Tetragonal Li4Mn4PAs3 from first principles

This crystal was built from Na4Mn4PAs3 (P4mm; itself made from NaMnAs by substitution) by replacing Na by Li.

Method
PBEsol: plane-wave DFT (VASP), gave the structure
PET-OMat-S: machine-learned potential, relaxed for itself
r2SCAN: meta-GGA DFT (VASP), at the PBEsol geometry

Computing times, on virtual CPUs of a shared server
Method | k-points | One run
PBEsol (VASP) | 8×8×2 | 2.7 min on 8 CPUs
r2SCAN (VASP) | 8×8×2 | 20 min on 2 CPUs
PET-OMat-S | n/a | under 1 s on 1 CPU
One run is the wall time to compute the 12-atom cell from scratch, at fixed geometry with those k-points, plus any analysis of its bands, orbitals and charges, which differs between methods.

The formation energy's elemental references include antiferromagnetic fcc Mn and orthorhombic P. Bulk Li4Mn4PAs3 was computed with one antiparallel order, which can lower its symmetry. At its relaxed geometry under PBEsol, the parallel order ends about 50 meV per magnetic atom higher, and no other order was tried.

Structure
{"space_group": "P4mm (No. 99)", "abc_angstrom": [3.789, 3.789, 12.577], "angles": [90, 90, 90], "sites": [["Li", "1b", 0.5, 0.5, 0.3276], ["Li", "1a", 0, 0, 0.1676], ["Li", "1b", 0.5, 0.5, 0.8302], ["Li", "1a", 0, 0, 0.6783], ["P", "1a", 0, 0, 0.8872], ["Mn", "2c", 0, 0.5, 0.9948], ["Mn", "2c", 0, 0.5, 0.5009], ["As", "1b", 0.5, 0.5, 0.1161], ["As", "1a", 0, 0, 0.3787], ["As", "1b", 0.5, 0.5, 0.6228]]}

Stability
At 0 K, PET-OMat-S finds no imaginary vibration in a supercell of 48 atoms.

Properties
Band gap (eV): PBEsol gives 0.00, r2SCAN gives 0.44
Formation energy (eV/atom): PBEsol gives −0.510, PET-OMat-S gives −0.526
Volume per atom (Å³): PBEsol gives 15.04, PET-OMat-S gives 14.58
Bulk modulus (GPa): PET-OMat-S gives 65

It has no band gap in PBEsol, and the states at the Fermi level are mainly Mn d.